Relaxed structures: Ta4CoNi

In Ta4CoNi, a fraction x of the Ta atoms was replaced by Zr. Every composition used one cell of 12 atoms with 8 of these sites, and the atoms and the lattice relaxed.

ZrTa7Co2Ni2 (Cmm2), relaxed in PBEsol (VASP):
{"group": "Cmm2", "cell": {"a": 4.902, "b": 8.668, "c": 8.7}, "sites": [["Co", "4c", 0.25, 0.25, 0.9987], ["Ni", "4c", 0.25, 0.25, 0.502], ["Ta", "2a", 0, 0, 0.0852], ["Ta", "2b", 0, 0.5, 0.5967], ["Ta", "2b", 0, 0.5, 0.9107], ["Ta", "4e", 0, 0.1603, 0.7559], ["Ta", "4e", 0, 0.3392, 0.2425], ["Zr", "2a", 0, 0, 0.4091]]}

Zr5Ta3Co2Ni2 (Cm), relaxed in PBEsol (VASP):
{"group": "Cm", "cell": {"a": 8.878, "b": 5.092, "c": 8.802, "beta": 90.29}, "sites": [["Co", "4b", 0.0018, 0.2499, 0.002], ["Ni", "4b", 0.0021, 0.2504, 0.5006], ["Ta", "2a", 0.0858, 0.5, 0.7605], ["Ta", "2a", 0.0863, 0, 0.2413], ["Ta", "2a", 0.2497, 0.5, 0.0845], ["Zr", "2a", 0.2489, 0, 0.9155], ["Zr", "2a", 0.2497, 0, 0.5867], ["Zr", "2a", 0.2502, 0.5, 0.406], ["Zr", "2a", 0.4101, 0.5, 0.7567], ["Zr", "2a", 0.4115, 0, 0.2434]]}

Zr7TaCo2Ni2 (Cmm2), relaxed in PBEsol (VASP):
{"group": "Cmm2", "cell": {"a": 5.196, "b": 8.891, "c": 8.963}, "sites": [["Co", "4c", 0.25, 0.25, 0.9977], ["Ni", "4c", 0.25, 0.25, 0.4998], ["Ta", "2b", 0, 0.5, 0.9166], ["Zr", "2a", 0, 0, 0.0827], ["Zr", "2a", 0, 0, 0.4148], ["Zr", "2b", 0, 0.5, 0.5922], ["Zr", "4e", 0, 0.1655, 0.7582], ["Zr", "4e", 0, 0.3361, 0.2412]]}

Zr4CoNi (Cmme), relaxed in PBEsol (VASP):
{"group": "Cmme", "cell": {"a": 5.266, "b": 8.997, "c": 8.932}, "sites": [["Co", "4a", 0.25, 0, 0], ["Ni", "4b", 0.25, 0, 0.5], ["Zr", "4g", 0, 0.25, 0.5839], ["Zr", "4g", 0, 0.25, 0.9155], ["Zr", "8m", 0, 0.0841, 0.2442]]}
